Computed properties of Zr3PtPdNiGa3 (P-62m)

Zr3PtPdNiGa3 was modelled from Zr3PtPdNiAl3 (P-6) by rearranging the Pd and Pt atoms into a pattern of space group P-62m, then replacing Al by Ga.

VASP relaxed the cell in r2SCAN, with PBE PAW potentials (Ni, Ga_d, Zr_sv, Pd, Pt), a 450 eV cutoff, Gaussian smearing of 0.1 eV. That geometry also served for TM (VASP). A copy was also relaxed with PBEsol (VASP) and the machine-learned potential MACE-MPA-0.

Computing times, on virtual CPUs of a shared AMD EPYC server
Method | k-points | One run
r2SCAN (VASP) | 5×5×5 | not given
r2SCAN (GPAW) | 5×5×5 | 23 min on 8 CPUs
PBEsol (VASP) | 5×5×5 | not given
TM (VASP) | 5×5×5 | not given
MACE-MPA-0 | n/a | under 1 s on 1 CPU
One run is the wall time to compute the 18-atom cell from scratch, at fixed geometry with those k-points, plus any analysis of its bands, orbitals and charges, which differs between methods.

The properties listed below are for a state with no moment on Ni. TM is Tao and Mo's meta-GGA, which comes from an expansion of the density matrix. The density of states is a broadened average over interpolated bands, and can be 20% or more from the value at the Fermi level itself.

data_Zr3PtPdNiGa3
_symmetry_space_group_name_H-M 'P-62m'
_symmetry_Int_Tables_number 189
_cell_length_a 7.08
_cell_length_b 7.08
_cell_length_c 6.997
_cell_angle_alpha 90
_cell_angle_beta 90
_cell_angle_gamma 120
loop_
_atom_site_label
_atom_site_fract_x
_atom_site_fract_y
_atom_site_fract_z
Ga1 0 0.7507 0.5
Ga2 0 0.7466 0
Ni1 0 0 0.2453
Zr1 0 0.3908 0.2495
Pd1 0.3333 0.6667 0.5
Pt1 0.3333 0.6667 0

At 0 K, MACE-MPA-0 finds it unstable, with imaginary vibration at the zone centre (down to 51i cm⁻¹).

Method | Formation energy (eV/atom) | Volume per atom (Å³) | Bulk modulus (GPa) | Density of states within 0.4 eV of E_F (states/eV per atom)
r2SCAN | −0.863 | 16.88 | n/a | 0.36
PBEsol | −0.835 | 16.54 | n/a | 0.43
MACE-MPA-0 | −0.803 | 17.19 | 136 | n/a
TM | n/a | n/a | n/a | 0.43

It has no band gap in r2SCAN.